Zr5FePt2 (Pbam)

The starting structure is a calculated one from the Alexandria database (agm005998980).

Our DFT code relaxed the cell in r2SCAN, with our DFT code's soft PAW datasets, plane waves to 500 eV, Gaussian smearing of 0.1 eV. That geometry also served for the hybrid HSE06 (our DFT code). A copy was also relaxed with PBEsol (our DFT code).

Computing times, on virtual CPUs of a shared AMD EPYC server
Method | k-points | One run
r2SCAN (our DFT code) | 5×3×8 | 1.8 min on 1 CPU
r2SCAN (VASP) | 5×3×8 | not given
PBEsol (our DFT code) | 5×3×8 | 76 s on 1 CPU
r2SCAN (our DFT code, second run) | 5×3×8 | 67 s on 1 CPU
HSE06 (our DFT code) | 5×3×8 | 95 s on 12 CPUs
One run is the wall time to compute the 16-atom cell from scratch, at fixed geometry with those k-points, plus any analysis of its bands, orbitals and charges, which differs between methods.

The properties listed below are for a state with no moment on Fe. HSE06 tends to make a metal's bands too wide and its moments too large, so a GGA is often nearer to measurement. The density of states is a broadened average over interpolated bands, and can be 20% or more from the value at the Fermi level itself.

{"space_group": "Pbam (No. 55)", "abc_angstrom": [7.276, 10.231, 4.252], "angles": [90, 90, 90], "sites": [["Fe", "2c", 0, 0.5, 0], ["Zr", "2a", 0, 0, 0], ["Zr", "4g", 0.1442, 0.3004, 0], ["Zr", "4h", 0.3193, 0.0829, 0.5], ["Pt", "4h", 0.436, 0.3376, 0.5]]}

Property | Method and value
Formation energy (eV/atom) | r2SCAN gives −0.589, PBEsol gives −0.599
Volume per atom (Å³) | r2SCAN gives 19.78, PBEsol gives 19.14
Bulk modulus (GPa) | PBEsol gives 134
Density of states within 0.4 eV of E_F (states/eV per atom) | r2SCAN gives 0.85, HSE06 gives 0.62, PBEsol gives 1.00
Shear modulus (GPa) | PBEsol gives 24
Debye temperature from elasticity (K) | PBEsol gives 199

It has no band gap in r2SCAN, and the states at the Fermi level are mainly Zr d. It has none in HSE06 either. The force field EAM has no result, as it relaxes the parent to another structure.

At 0 K, PBEsol finds no imaginary vibration at the zone centre, though the machine-learned potential PET-OMat-S finds a vibration that is very soft or unstable.